Crystal record: Re5Ag3 (Cmm2)

Re5Ag3 was built from W5Ag3 (Cmm2; itself made from W by substitution) by replacing W by Nb, then replacing Nb by Re.

The geometry is from r2SCAN (our DFT code, 500 eV cutoff) under symmetry constraints. Values from the hybrid HSE06 (our DFT code) and the machine-learned potential PET-MAD-S 1.6 follow a separate relaxation.

Computing times, on virtual CPUs of a shared AMD EPYC server
Method | k-points | One run
r2SCAN (our DFT code) | 14×14×2 | 2.4 min on 1 CPU
r2SCAN (VASP) | 14×14×2 | not given
rMS-RPBEl (VASP) | 14×14×2 | not given
r2SCAN+SOC (our DFT code) | 14×14×2 | 3.2 min on 2 CPUs
HSE06 (our DFT code) | 11×11×2 | 1.8 min on 6 CPUs
PET-MAD-S 1.6 | n/a | under 1 s on 1 CPU
One run is the wall time to compute the 8-atom cell from scratch, at fixed geometry with those k-points, plus any analysis of its bands, orbitals and charges, which differs between methods.

A machine-learned potential finds that this structure, once disturbed, distorts and gains at least 167 meV per atom. HSE06 tends to make a metal's bands too wide and its moments too large, so a GGA is often nearer to measurement. The density of states is a broadened average over interpolated bands, and can be 20% or more from the value at the Fermi level itself.

Method | Formation energy (eV/atom) | Volume per atom (Å³) | Density of states at E_F (states/eV per atom)
r2SCAN | 0.464 | 15.72 | 0.72
HSE06 | 0.494 | 15.65 | 0.58
PET-MAD-S 1.6 | 0.432 | 15.70 | n/a

It has no band gap in r2SCAN, and the states at the Fermi level are mainly Re d. It has none in HSE06 either.

At 0 K, PET-MAD-S 1.6 finds it unstable, with imaginary vibration at the zone centre (down to 88i cm⁻¹). In r2SCAN it is unstable against its elements.

Orthorhombic, Cmm2 (No. 35), with a = 2.874 Å, b = 4.559 Å, c = 19.192 Å
Ag 2a (0, 0, 0.2443), 2b (0, 1/2, 0.3734), 2b (0, 1/2, 0.6304)
Re 2a (0, 0, 0.9987), 2b (0, 1/2, 0.1126), 2a (0, 0, 0.5021), 2a (0, 0, 0.7622), 2b (0, 1/2, 0.8763)